Computed properties of Hf2ZrSnS8 (Pm)

The starting structure is that of HfS2 (P-3m1), with 1/4 of the Hf replaced by Sn and 1/4 of the Hf replaced by Zr in one ordered arrangement.

Method
Structure relaxed by r2SCAN+D3(BJ) in the program VASP. Also run on that structure: the hybrid HSE06+D3(BJ) (VASP). Relaxed separately: rev-vdW-DF2 (VASP).

Computing times, on virtual CPUs of a shared Intel Xeon server
Method | k-points | One run
r2SCAN+D3(BJ) (VASP) | 3×7×3 | not given
r2SCAN+D3(BJ) (GPAW) | 3×7×3 | 10 min on 8 CPUs
rev-vdW-DF2 (VASP) | 3×7×3 | not given
r2SCAN+rVV10 (VASP) | 3×7×3 | not given
TM (VASP) | 3×7×3 | not given
HSE06+D3(BJ) (VASP) | 2×4×2 | not given
HSE03 (VASP) | 2×4×2 | not given
One run is the wall time to compute the 12-atom cell from scratch, at fixed geometry with those k-points, plus any analysis of its bands, orbitals and charges, which differs between methods.

The formation energy's elemental references include the S8 molecule.

Structure
The crystal is monoclinic (Pm). Its primitive cell in POSCAR format:
Hf2ZrSnS8
1.0
8.6894 0 -0.1373
0 3.6376 0
-0.4875 0 8.6032
S Zr Sn Hf
8 1 1 2
Direct
0.5355 0.5 0.701
0.7129 0 0.0432
0.2952 0 0.9526
0.4546 0.5 0.293
0.0429 0.5 0.2114
0.2086 0 0.5454
0.7835 0 0.4569
0.9668 0.5 0.7963
0.0114 0 0.0048
0.7474 0.5 0.2496
0.4905 0 0.4967
0.2508 0.5 0.7492

Stability
At 0 K, the machine-learned potential PET-OMAD-S+D3(BJ) finds no imaginary vibration in a supercell of 24 atoms.

Properties
Band gap (eV): r2SCAN+D3(BJ) gives 0.88, HSE06+D3(BJ) gives 1.36, rev-vdW-DF2 gives 0.40
Formation energy (eV/atom): r2SCAN+D3(BJ) gives −1.531, rev-vdW-DF2 gives −1.392
Volume per atom (Å³): r2SCAN+D3(BJ) gives 22.64, rev-vdW-DF2 gives 22.50
Harmonic-mean electron mass (m_e): r2SCAN+D3(BJ) gives 0.452, rev-vdW-DF2 gives 0.416

In r2SCAN+D3(BJ) the gap is indirect; the valence edge is mainly S p; the conduction edge is mainly Hf d, Sn s, Zr d and S p. The machine-learned potential PET-OMAD-S+D3(BJ) disagrees on the volume per atom, giving 20.62 Å³.